Relaxed structures: SnPtS3Te

A uniaxial stress strained SnPtS3Te along [11-20]. Positive strain is tensile. Indices refer to the conventional cell of the ordered crystal (P3m1). The atoms and the rest of the lattice relaxed, so that the only stress is the imposed one.

SnPtS3Te (P3m1), relaxed in r2SCAN+rVV10 (VASP):
{"group": "P3m1", "cell": {"a": 3.688, "c": 11.699}, "sites": [["Pt", "1c", "2/3", "1/3", 0.1197], ["S", "1a", 0, 0, 0.0202], ["S", "1b", "1/3", "2/3", 0.2185], ["S", "1c", "2/3", "1/3", 0.7692], ["Sn", "1b", "1/3", "2/3", 0.6445], ["Te", "1a", 0, 0, 0.4779]]}

SnPtS3Te (P3m1), relaxed in rev-vdW-DF2 (VASP):
{"group": "P3m1", "cell": {"a": 3.666, "c": 11.747}, "sites": [["Pt", "1c", "2/3", "1/3", 0.1189], ["S", "1a", 0, 0, 0.0177], ["S", "1b", "1/3", "2/3", 0.2197], ["S", "1c", "2/3", "1/3", 0.7768], ["Sn", "1b", "1/3", "2/3", 0.6499], ["Te", "1a", 0, 0, 0.467]]}

SnPtS3Te (P3m1), relaxed in LDA (GPAW):
{"group": "P3m1", "cell": {"a": 3.629, "c": 11.18}, "sites": [["Pt", "1c", "2/3", "1/3", 0.1216], ["S", "1a", 0, 0, 0.0182], ["S", "1b", "1/3", "2/3", 0.2245], ["S", "1c", "2/3", "1/3", 0.7772], ["Sn", "1b", "1/3", "2/3", 0.6464], ["Te", "1a", 0, 0, 0.4621]]}

SnPtS3Te (P3m1), -1.6% uniaxial strain along [11-20], relaxed in r2SCAN+rVV10 (VASP):
{"group": "Cm", "cell": {"a": 6.424, "b": 3.629, "c": 11.776, "beta": 90.15}, "sites": [["Pt", "2a", 0.3366, 0, 0.1192], ["S", "2a", 0.0045, 0, 0.0196], ["S", "2a", 0.1688, 0.5, 0.2184], ["S", "2a", 0.3331, 0, 0.7695], ["Sn", "2a", 0.1648, 0.5, 0.6453], ["Te", "2a", 0.4922, 0.5, 0.478]]}

SnPtS3Te (P3m1), -1.6% uniaxial strain along [11-20], relaxed in rev-vdW-DF2 (VASP):
{"group": "Cm", "cell": {"a": 6.378, "b": 3.608, "c": 11.851, "beta": 90.61}, "sites": [["Pt", "2a", 0.339, 0, 0.1179], ["S", "2a", 0.0054, 0, 0.0167], ["S", "2a", 0.1726, 0.5, 0.2188], ["S", "2a", 0.3308, 0, 0.778], ["Sn", "2a", 0.1601, 0.5, 0.6515], ["Te", "2a", 0.4921, 0.5, 0.467]]}

SnPtS3Te (P3m1), -0.8% uniaxial strain along [11-20], relaxed in r2SCAN+rVV10 (VASP):
{"group": "Cm", "cell": {"a": 6.407, "b": 3.659, "c": 11.738, "beta": 90.07}, "sites": [["Pt", "2a", 0.3345, 0, 0.1194], ["S", "2a", 0.0018, 0, 0.0199], ["S", "2a", 0.1672, 0.5, 0.2184], ["S", "2a", 0.3337, 0, 0.7694], ["Sn", "2a", 0.1664, 0.5, 0.645], ["Te", "2a", 0.4965, 0.5, 0.4778]]}

SnPtS3Te (P3m1), -0.8% uniaxial strain along [11-20], relaxed in rev-vdW-DF2 (VASP):
{"group": "Cm", "cell": {"a": 6.366, "b": 3.637, "c": 11.797, "beta": 90.26}, "sites": [["Pt", "2a", 0.3359, 0, 0.1184], ["S", "2a", 0.0027, 0, 0.0173], ["S", "2a", 0.1693, 0.5, 0.2192], ["S", "2a", 0.3323, 0, 0.7773], ["Sn", "2a", 0.1638, 0.5, 0.6506], ["Te", "2a", 0.496, 0.5, 0.4672]]}

SnPtS3Te (P3m1), +0.8% uniaxial strain along [11-20], relaxed in r2SCAN+rVV10 (VASP):
{"group": "Cm", "cell": {"a": 6.37, "b": 3.718, "c": 11.665, "beta": 90.08}, "sites": [["Pt", "2a", 0.169, 0.5, 0.1198], ["S", "2a", 0.0029, 0, 0.0204], ["S", "2a", 0.1659, 0.5, 0.7691], ["S", "2a", 0.3351, 0, 0.2185], ["Sn", "2a", 0.3315, 0, 0.6444], ["Te", "2a", 0.4957, 0.5, 0.4778]]}

SnPtS3Te (P3m1), +0.8% uniaxial strain along [11-20], relaxed in rev-vdW-DF2 (VASP):
{"group": "Cm", "cell": {"a": 6.336, "b": 3.696, "c": 11.689, "beta": 90.18}, "sites": [["Pt", "2a", 0.1689, 0.5, 0.1195], ["S", "2a", 0.0025, 0, 0.0182], ["S", "2a", 0.166, 0.5, 0.7762], ["S", "2a", 0.3354, 0, 0.2202], ["Sn", "2a", 0.331, 0, 0.6491], ["Te", "2a", 0.4961, 0.5, 0.4668]]}

SnPtS3Te (P3m1), +1.6% uniaxial strain along [11-20], relaxed in r2SCAN+rVV10 (VASP):
{"group": "Cm", "cell": {"a": 6.35, "b": 3.747, "c": 11.634, "beta": 90.19}, "sites": [["Pt", "2a", 0.1712, 0.5, 0.12], ["S", "2a", 0.0056, 0, 0.0208], ["S", "2a", 0.1652, 0.5, 0.769], ["S", "2a", 0.3369, 0, 0.2185], ["Sn", "2a", 0.3296, 0, 0.6442], ["Te", "2a", 0.4914, 0.5, 0.4775]]}

SnPtS3Te (P3m1), +1.6% uniaxial strain along [11-20], other dimensions held, relaxed in r2SCAN+rVV10 (VASP):
{"group": "Cm", "cell": {"a": 6.388, "b": 3.747, "c": 11.701, "beta": 90.0}, "sites": [["Pt", "2a", 0.1684, 0.5, 0.1199], ["S", "2a", 0.0029, 0, 0.0217], ["S", "2a", 0.1663, 0.5, 0.768], ["S", "2a", 0.3341, 0, 0.2176], ["Sn", "2a", 0.3322, 0, 0.644], ["Te", "2a", 0.4961, 0.5, 0.4788]]}

SnPtS3Te (P3m1), +1.6% uniaxial strain along [11-20], other dimensions held, relaxed in rev-vdW-DF2 (VASP):
{"group": "Cm", "cell": {"a": 6.351, "b": 3.725, "c": 11.747, "beta": 90.0}, "sites": [["Pt", "2a", 0.1701, 0.5, 0.12], ["S", "2a", 0.0047, 0, 0.02], ["S", "2a", 0.1647, 0.5, 0.7741], ["S", "2a", 0.3356, 0, 0.2195], ["Sn", "2a", 0.33, 0, 0.6481], ["Te", "2a", 0.495, 0.5, 0.4683]]}
